Relaxed structures: ZrMoCN

Biaxial strain was applied to ZrMoCN in the (0001) plane. Positive strain is tensile. The atoms and the rest of the lattice relaxed, so that the only stress is the imposed one.

ZrMoCN (P-3m1), -3% biaxial strain in the (0001) plane, relaxed in PBEsol (VASP):
{"group": "P-3m1", "cell": {"a": 2.933, "c": 11.725}, "sites": [["C", "2d", "1/3", "2/3", 0.887], ["Mo", "1a", 0, 0, 0], ["Mo", "1b", 0, 0, 0.5], ["N", "2d", "1/3", "2/3", 0.3842], ["Zr", "2c", 0, 0, 0.2515]]}

ZrMoCN (P-3m1), -1.5% biaxial strain in the (0001) plane, relaxed in PBEsol (VASP):
{"group": "P-3m1", "cell": {"a": 2.979, "c": 11.596}, "sites": [["C", "2d", "1/3", "2/3", 0.8869], ["Mo", "1a", 0, 0, 0], ["Mo", "1b", 0, 0, 0.5], ["N", "2d", "1/3", "2/3", 0.3836], ["Zr", "2c", 0, 0, 0.2513]]}

ZrMoCN (P-3m1), +1.5% biaxial strain in the (0001) plane, relaxed in PBEsol (VASP):
{"group": "P-3m1", "cell": {"a": 3.069, "c": 11.32}, "sites": [["C", "2d", "1/3", "2/3", 0.8862], ["Mo", "1a", 0, 0, 0], ["Mo", "1b", 0, 0, 0.5], ["N", "2d", "1/3", "2/3", 0.3825], ["Zr", "2c", 0, 0, 0.251]]}

ZrMoCN (P-3m1), +3% biaxial strain in the (0001) plane, relaxed in PBEsol (VASP):
{"group": "P-3m1", "cell": {"a": 3.115, "c": 11.154}, "sites": [["C", "2d", "1/3", "2/3", 0.8859], ["Mo", "1a", 0, 0, 0], ["Mo", "1b", 0, 0, 0.5], ["N", "2d", "1/3", "2/3", 0.3816], ["Zr", "2c", 0, 0, 0.2506]]}

ZrMoCN (P-3m1), +3% biaxial strain in the (0001) plane, other dimensions held, relaxed in PBEsol (VASP):
{"group": "P-3m1", "cell": {"a": 3.115, "c": 11.459}, "sites": [["C", "2d", "1/3", "2/3", 0.8866], ["Mo", "1a", 0, 0, 0], ["Mo", "1b", 0, 0, 0.5], ["N", "2d", "1/3", "2/3", 0.3824], ["Zr", "2c", 0, 0, 0.2509]]}
